Orthorhombic BaTbFe3O7 from first principles

The starting structure is that of SrLaAl3O7 (Cmm2), with La replaced by Tb, Al replaced by Fe, and Sr replaced by Ba.

VASP relaxed the atoms and the lattice in PBE+U, with PBE PAW potentials (O, Fe_pv, Ba_sv_GW, Tb_3), a 520 eV cutoff, Gaussian smearing of 0.05 eV, U = 5.3 eV on Fe d and 3×3×4 k-points along the computed cell's own vectors. r2SCAN was run once at that geometry, with no U, from the same starting spins. The spins are collinear and spin–orbit coupling is left out, so no moment has an orbital part. An atom's moment is the part within a sphere round it, so the atoms' moments needn't add up to the cell's. In a test, such moments on V to Ni lay typically 0.2 to 0.4 μB from measured ordered moments. In a test, a search of spin orders like the one below ended with antiparallel spins for three in four known antiferromagnets, and with parallel ones for seven in eight ferromagnets.

Computing times, on virtual CPUs of a shared Intel Xeon server
Method | k-points | Work | Runs | Total CPU time
PBE+U (VASP) | 3×3×4 | 1 cell of 24 atoms, relaxed | 6 | 4.2 h
r2SCAN (VASP) | 3×3×4 | 1 cell of 24 atoms, fixed geometry | 1 | 1.7 h
A total includes any relaxation, mostly from another method's geometry, and further runs for band edges, spin states, other properties or references, whose cells and meshes can differ.

The 4f electrons of Tb are frozen in the core, as in Tb³⁺, so no computed moment includes theirs. By Hund's rules the free ion has 9 μB, from spin and orbit together, and a crystal's field can lower that. The PBE+U formation energy is against the pure elements, each relaxed by the same method but with no U on Fe. It includes the fitted corrections of Wang et al. (2021) that the Materials Project uses: −0.687 eV for each O and −2.256 eV for each Fe. In a test on known compounds, such values lay typically 0.05 eV per atom from measured enthalpies, and over 0.18 in one case of ten. It doesn't show whether the crystal is stable against other compounds.

Net spin moment of the 24-atom cell, without the 4f electrons of Tb: PBE+U gives 10.00 μB, r2SCAN gives 10.00 μB
Formation energy: PBE+U gives −2.411 eV/atom
Volume: PBE+U gives 15.32 Å³ per atom

In PBE+U the state given has antiparallel spins that don't cancel, and a gap at the computed k-points. Its spins started with sizes of 5 μB on Fe. The crystal was first relaxed from a start with parallel spins, and two other patterns of signs were then tried at that geometry. The lower lay 135 meV per atom of Fe below the first state, so it was relaxed in its turn and is the one given. The first had parallel spins, with a net moment of 30.00 μB for this cell. An order that wasn't tried may lie lower. The relaxation kept the symmetry of the atoms and their starting spins. Any distortions of under 0.02 Å were then averaged out.

The crystal is orthorhombic, Cmm2 (No. 35), with a = 11.302 Å, b = 11.964 Å, c = 5.437 Å. These and the sites are of the conventional cell, and the computed one has 24 atoms.

Element | Site | Position | Spin moment in PBE+U, without the 4f electrons of Tb (μB) | Spin moment in r2SCAN, without the 4f electrons of Tb (μB)
O | 8f | 0.1239, 0.2154, 0.8162 | 0.01 | 0.02
O | 8f | 0.2701, 0.1182, 0.2160 | 0.02 | 0.02
O | 4e | 0, 0.1183, 0.3065 | 0.14 | 0.18
O | 4d | 0.3236, 0, 0.6922 | 0.17 | 0.23
O | 2b | 0, 1/2, 0.1420 | 0.25 | 0.33
O | 2a | 0, 0, 0.7687 | 0.19 | 0.24
Fe | 4e | 0, 0.1362, 0.9622 | 4.15 | 3.90
Fe | 4d | 0.3420, 0, 0.0285 | 4.18 | 3.94
Fe | 4c | 1/4, 1/4, 0.0214 | −4.14 | −3.88
Ba | 4e | 0, 0.3382, 0.5034 | 0.00 | 0.00
Tb | 4d | 0.1548, 0, 0.4660 | 0.02 | 0.02